Relaxed structures: InRhF6

One point defect at a time was put into InRhF6: F vacancy (site 1 of 2); F vacancy (site 2 of 2); In-on-Rh antisite. The perfect cell has 32 atoms. Its lattice was held, and the atoms relaxed.

InRhF6 (C2/m), relaxed in r2SCAN+D3(BJ):
{"group": "C2/m", "cell": {"a": 5.148, "b": 8.193, "c": 5.115, "beta": 103.09}, "sites": [["F", "4i", 0.233, 0, 0.7216], ["F", "8j", 0.2245, 0.3444, 0.7518], ["In", "2a", 0, 0, 0], ["Rh", "2d", 0, 0.5, 0.5]]}

InRhF6 (C2/m), relaxed in rVV10:
{"group": "C2/m", "cell": {"a": 5.226, "b": 8.198, "c": 5.19, "beta": 102.83}, "sites": [["F", "4i", 0.2243, 0, 0.7128], ["F", "8j", 0.2202, 0.3421, 0.7549], ["In", "2a", 0, 0, 0], ["Rh", "2d", 0, 0.5, 0.5]]}

A neutral F vacancy (site 1 of 2) in InRhF6 (C2/m), 32-atom cell, spin-polarized, relaxed in r2SCAN+D3(BJ):
31
Lattice="3.7291 -4.0964 -4.9843 -3.7291 -4.0964 4.9843 -6.567 4.0964 -4.9774" pbc="T T T"
In -2.839 0 -9.955
F -2.567 -2.81 -6.237
F -5.032 -1.269 -6.222
F -5.032 1.269 -6.222
In -4.052 0 -4.908
F -0.214 -2.832 -3.753
F -2.785 -1.257 -3.848
F -2.785 1.257 -3.848
F -5.502 -2.791 -3.744
F -5.502 2.791 -3.744
F -2.831 -4.096 -3.6
F -5.562 0 -3.587
F 2.294 -4.096 -3.5
Rh 0.619 -4.096 -2.491
Rh -7.183 0 -2.484
Rh -1.982 0 -2.513
Rh -4.67 -4.096 -2.435
F -3.68 0 -1.493
F -1.006 -4.096 -1.364
F -8.8 0 -1.381
F -6.296 -1.286 -1.253
F -1.175 -6.93 -1.224
F -1.175 -1.263 -1.224
F -3.789 -5.391 -1.147
F -3.789 -2.802 -1.147
In -2.59 -4.096 -0.034
In -5.129 0 -0.013
F -1.474 -5.368 1.235
F -1.474 -2.825 1.235
F -3.943 -1.264 1.231
F -4.038 -4.096 1.459

A neutral F vacancy (site 1 of 2) in InRhF6 (C2/m), 32-atom cell, spin-polarized, relaxed in rVV10:
31
Lattice="3.7738 -4.0988 -5.0544 -3.7738 -4.0988 5.0544 -6.6775 4.0988 -5.0712" pbc="T T T"
In -2.907 0 -10.119
F -2.634 -2.787 -6.337
F -5.166 -1.294 -6.322
F -5.166 1.294 -6.322
In -4.097 0 -5.024
F -2.815 -1.28 -3.912
F -2.815 1.28 -3.912
F -5.578 -2.78 -3.814
F -0.205 -2.813 -3.831
F -5.578 2.78 -3.814
F -2.897 -4.099 -3.652
F -5.612 0 -3.641
F 2.372 -4.099 -3.476
Rh -2.021 0 -2.552
Rh -4.749 -4.099 -2.482
Rh 0.618 -4.099 -2.532
Rh -7.284 0 -2.549
F -3.768 0 -1.554
F -1.082 -4.099 -1.459
F -8.948 0 -1.451
F -6.408 -1.311 -1.283
F -1.219 -6.913 -1.226
F -3.87 -5.407 -1.168
F -3.87 -2.79 -1.168
F -1.219 -1.284 -1.226
In -2.63 -4.099 -0.036
In -5.213 0 -0.022
F -1.462 -5.391 1.231
F -1.462 -2.806 1.231
F -3.979 -1.286 1.223
F -4.069 -4.099 1.514

A neutral F vacancy (site 2 of 2) in InRhF6 (C2/m), 32-atom cell, spin-polarized, relaxed in r2SCAN+D3(BJ):
31
Lattice="3.7291 -4.0964 -4.9843 -3.7291 -4.0964 4.9843 -6.567 4.0964 -4.9774" pbc="T T T"
F -2.551 -0.054 -6.377
F -5.147 -1.336 -6.243
F -5.227 1.195 -6.161
F -2.498 -2.86 -6.097
In -6.556 -3.994 -4.966
In -4.028 -0.117 -4.965
F -5.491 -2.631 -3.911
F -2.806 1.187 -3.807
F -5.478 2.831 -3.825
F -0.371 -2.913 -3.728
F -2.918 -1.358 -3.675
F -2.885 -4.257 -3.565
F 2.141 -3.995 -3.617
F -5.422 0.137 -3.465
Rh -4.591 -4.158 -2.493
Rh 0.54 -4.149 -2.481
Rh -1.97 -0.057 -2.523
Rh -7.102 0.061 -2.442
F -8.803 -0.035 -1.456
F -1.061 -6.927 -1.375
F -1.138 -4.196 -1.365
F -6.282 -1.331 -1.297
F -3.535 0.118 -1.318
F -3.741 -2.807 -1.203
F -1.154 -1.281 -1.16
In -5.136 -0.164 0.012
In -2.48 -3.644 0.115
F -1.451 -5.146 1.165
F -4.134 -4.278 1.198
F -3.901 -1.404 1.189
F -1.312 -2.588 1.416

A neutral F vacancy (site 2 of 2) in InRhF6 (C2/m), 32-atom cell, spin-polarized, relaxed in rVV10:
31
Lattice="3.7738 -4.0988 -5.0544 -3.7738 -4.0988 5.0544 -6.6775 4.0988 -5.0712" pbc="T T T"
F -2.642 -0.057 -6.529
F -5.252 -1.36 -6.348
F -2.582 -2.851 -6.169
F -5.352 1.211 -6.245
In -6.665 -3.992 -5.065
In -4.104 -0.127 -5.048
F -5.552 -2.621 -3.992
F -2.825 1.196 -3.899
F -5.548 2.821 -3.913
F -0.387 -2.903 -3.786
F 2.179 -3.951 -3.65
F -2.97 -1.388 -3.735
F -2.908 -4.284 -3.577
F -5.471 0.159 -3.477
Rh -2.002 -0.063 -2.572
Rh -4.67 -4.161 -2.544
Rh 0.539 -4.15 -2.514
Rh -7.214 0.062 -2.496
F -8.974 -0.062 -1.548
F -1.072 -6.917 -1.411
F -1.183 -4.225 -1.409
F -3.594 0.168 -1.352
F -6.398 -1.358 -1.326
F -3.835 -2.787 -1.226
F -1.204 -1.309 -1.163
In -5.216 -0.177 0.002
In -2.516 -3.604 0.108
F -1.437 -5.147 1.156
F -4.184 -4.326 1.199
F -3.929 -1.429 1.188
F -1.305 -2.557 1.44

A neutral In-on-Rh antisite in InRhF6 (C2/m), 32-atom cell, relaxed in r2SCAN+D3(BJ):
{"group": "C2/m", "cell": {"a": 12.45, "b": 8.193, "c": 10.296, "beta": 126.84}, "sites": [["F", "4i", 0.1061, 0, 0.6678], ["F", "4i", 0.1116, 0.5, 0.9231], ["F", "4i", 0.1116, 0, 0.1728], ["F", "4i", 0.116, 0.5, 0.4209], ["F", "8j", 0.122, 0.1564, 0.9214], ["F", "8j", 0.1261, 0.3436, 0.1733], ["F", "8j", 0.1262, 0.1568, 0.4281], ["F", "8j", 0.134, 0.3398, 0.6875], ["In", "2d", 0, 0.5, 0.5], ["In", "4i", 0.246, 0, 0.1189], ["In", "4i", 0.2483, 0, 0.6286], ["Rh", "2b", 0, 0.5, 0], ["Rh", "4i", 0.0028, 0, 0.2528]]}

A neutral In-on-Rh antisite in InRhF6 (C2/m), 32-atom cell, relaxed in rVV10:
{"group": "C2/m", "cell": {"a": 12.616, "b": 8.198, "c": 10.451, "beta": 126.65}, "sites": [["F", "4i", 0.1014, 0, 0.6609], ["F", "4i", 0.1057, 0.5, 0.9144], ["F", "4i", 0.1066, 0, 0.1653], ["F", "4i", 0.1133, 0.5, 0.4169], ["F", "8j", 0.1243, 0.1585, 0.9206], ["F", "8j", 0.1276, 0.159, 0.4266], ["F", "8j", 0.1278, 0.3414, 0.1719], ["F", "8j", 0.1355, 0.337, 0.6861], ["In", "2d", 0, 0.5, 0.5], ["In", "4i", 0.2466, 0, 0.1195], ["In", "4i", 0.2481, 0, 0.6286], ["Rh", "2b", 0, 0.5, 0], ["Rh", "4i", 0.0025, 0, 0.2524]]}
